Monoclinic YSc2Al3N6 from first principles

YSc2Al3N6 was built from YSc5N6 (P2/m; itself made from ScN by substitution) by replacing 60% of the Sc by Al in an ordered pattern.

Quantum ESPRESSO relaxed the cell in PBEsol, with GBRV 1.5 ultrasoft PBEsol pseudopotentials, cutoffs of 40 Ry for the orbitals and 320 Ry for the density, and Gaussian smearing of 0.02 eV. That geometry also served for the hybrid HSE06 (VASP). A copy was also relaxed with the machine-learned potential PET-MAD-S 1.6+D3(BJ).

Computing times, on virtual CPUs of a shared server
Method | k-points | One run
PBEsol (Quantum ESPRESSO) | 5×8×3 | 3.7 min on 1 CPU
mBJ (VASP) | 5×8×3 | not given
HSE06 (VASP) | 3×5×2 | not given
PET-MAD-S 1.6+D3(BJ) | n/a | under 1 s on 1 CPU
One run is the wall time to compute the 12-atom cell from scratch, at fixed geometry with those k-points, plus any analysis of its bands, orbitals and charges, which differs between methods.

A machine-learned potential finds that this structure, once disturbed, distorts and gains at least 56 meV per atom.

Property | Method and value
Band gap (eV) | PBEsol gives 0.67, HSE06 gives 1.86
Formation energy (eV/atom) | PBEsol gives −1.436, PET-MAD-S 1.6+D3(BJ) gives −1.613
Volume per atom (Å³) | PBEsol gives 10.78, PET-MAD-S 1.6+D3(BJ) gives 10.78
Bulk modulus (GPa) | PET-MAD-S 1.6+D3(BJ) gives 182

In PBEsol the gap is direct; the valence edge is mainly N p; the conduction edge is mainly Sc d and Y d.

At 0 K, PET-MAD-S 1.6+D3(BJ) finds it unstable, with imaginary vibration at the zone centre (down to 193i cm⁻¹).

data_YSc2Al3N6
_symmetry_space_group_name_H-M 'P2/m'
_symmetry_Int_Tables_number 10
_cell_length_a 5.478
_cell_length_b 3.082
_cell_length_c 7.661
_cell_angle_alpha 90
_cell_angle_beta 90.95
_cell_angle_gamma 90
loop_
_atom_site_label
_atom_site_fract_x
_atom_site_fract_y
_atom_site_fract_z
N1 0.5 0 0.5
N2 0 0.5 0.5
N3 0.2252 0 0.1528
N4 0.6852 0.5 0.1948
Al1 0.1986 0 0.649
Sc1 0.3372 0.5 0.3298
Al2 0.5 0 0
Y1 0 0.5 0